Relaxed structures: Cu3AlGa2Te6

The Cu and Al atoms of Cu3AlGa2Te6 were arranged in different patterns on the sites that they share. All patterns used one cell of 24 atoms with 8 of these sites, and the atoms and the lattice relaxed.

Cu3AlGa2Te6 (Cm), Cm order with 53% unlike pairs, relaxed in r2SCAN:
{"group": "Cm", "cell": {"a": 7.35, "b": 12.753, "c": 7.022, "beta": 90.01}, "sites": [["Al", "2a", 0.3411, 0, 0.9992], ["Cu", "2a", 0.167, 0.5, 0.4661], ["Cu", "4b", 0.3319, 0.334, 0.9775], ["Ga", "4b", 0.1641, 0.1701, 0.4712], ["Te", "2a", 0.1758, 0.5, 0.102], ["Te", "2a", 0.3397, 0, 0.6091], ["Te", "4b", 0.1626, 0.1705, 0.0962], ["Te", "4b", 0.3296, 0.3376, 0.6111]]}

Cu3AlGa2Te6 (Cm), Cm order with 53% unlike pairs, relaxed in PBEsol:
{"group": "Cm", "cell": {"a": 7.3, "b": 12.66, "c": 6.966, "beta": 90.01}, "sites": [["Al", "2a", 0.3248, 0, 0], ["Cu", "2a", 0, 0, 0.5338], ["Cu", "4b", 0.3343, 0.334, 0.0224], ["Ga", "4b", 0.0032, 0.3298, 0.5287], ["Te", "2a", 0.3248, 0, 0.3919], ["Te", "2a", 0.4874, 0.5, 0.8972], ["Te", "4b", 0.005, 0.3281, 0.9061], ["Te", "4b", 0.3389, 0.3391, 0.3873]]}

Cu3AlGa2Te6 (Cm), Cm order with 40% unlike pairs, relaxed in PBEsol:
{"group": "Cm", "cell": {"a": 7.312, "b": 12.693, "c": 13.924, "beta": 90.03}, "sites": [["Al", "2a", 0.0054, 0, 0.7752], ["Al", "2a", 0.179, 0.5, 0.4943], ["Cu", "2a", 0.1643, 0.5, 0.0048], ["Cu", "2a", 0.4959, 0.5, 0.2622], ["Cu", "4b", 0.1664, 0.1675, 0.0072], ["Cu", "4b", 0.1672, 0.1648, 0.5054], ["Ga", "4b", 0.4943, 0.1715, 0.778], ["Ga", "4b", 0.4998, 0.1661, 0.2598], ["Te", "2a", 0.0158, 0, 0.4445], ["Te", "2a", 0.167, 0.5, 0.6938], ["Te", "2a", 0.1753, 0.5, 0.19], ["Te", "2a", 0.4998, 0.5, 0.9585], ["Te", "4b", 0.1601, 0.1615, 0.1919], ["Te", "4b", 0.1641, 0.1652, 0.6894], ["Te", "4b", 0.4977, 0.1717, 0.4508], ["Te", "4b", 0.4991, 0.1668, 0.9616]]}

Cu3AlGa2Te6 (Cm), Cm order with 33% unlike pairs, relaxed in r2SCAN:
{"group": "Cm", "cell": {"a": 7.37, "b": 12.758, "c": 14.111, "beta": 90.0}, "sites": [["Al", "4b", 0.4975, 0.1643, 0.5171], ["Cu", "2a", 0.0045, 0, 0.003], ["Cu", "2a", 0.3237, 0, 0.7748], ["Cu", "2a", 0.3374, 0, 0.2602], ["Cu", "2a", 0.4996, 0.5, 0.5152], ["Cu", "4b", 0.4992, 0.1649, 0.9994], ["Ga", "4b", 0.332, 0.3321, 0.2506], ["Ga", "4b", 0.3393, 0.3401, 0.7748], ["Te", "2a", 0.0101, 0, 0.695], ["Te", "2a", 0.0121, 0, 0.1908], ["Te", "2a", 0.328, 0, 0.4452], ["Te", "2a", 0.3334, 0, 0.9524], ["Te", "4b", 0.3345, 0.3337, 0.9561], ["Te", "4b", 0.3352, 0.3355, 0.4488], ["Te", "4b", 0.4936, 0.1615, 0.7035], ["Te", "4b", 0.4943, 0.1608, 0.1872]]}

Cu3AlGa2Te6 (Cm), Cm order with 33% unlike pairs, relaxed in PBEsol:
{"group": "Cm", "cell": {"a": 7.312, "b": 12.654, "c": 14.01, "beta": 90.01}, "sites": [["Al", "4b", 0.4964, 0.164, 0.5171], ["Cu", "2a", 0.0046, 0, 0.0036], ["Cu", "2a", 0.3233, 0, 0.7747], ["Cu", "2a", 0.338, 0, 0.2608], ["Cu", "2a", 0.4995, 0.5, 0.5146], ["Cu", "4b", 0.4999, 0.165, 0], ["Ga", "4b", 0.3327, 0.3322, 0.2504], ["Ga", "4b", 0.3391, 0.3402, 0.7747], ["Te", "2a", 0.0129, 0, 0.6941], ["Te", "2a", 0.0159, 0, 0.1894], ["Te", "2a", 0.3239, 0, 0.4437], ["Te", "2a", 0.3337, 0, 0.9525], ["Te", "4b", 0.335, 0.3337, 0.9582], ["Te", "4b", 0.3358, 0.3368, 0.4482], ["Te", "4b", 0.4918, 0.1602, 0.7048], ["Te", "4b", 0.4934, 0.1593, 0.1858]]}
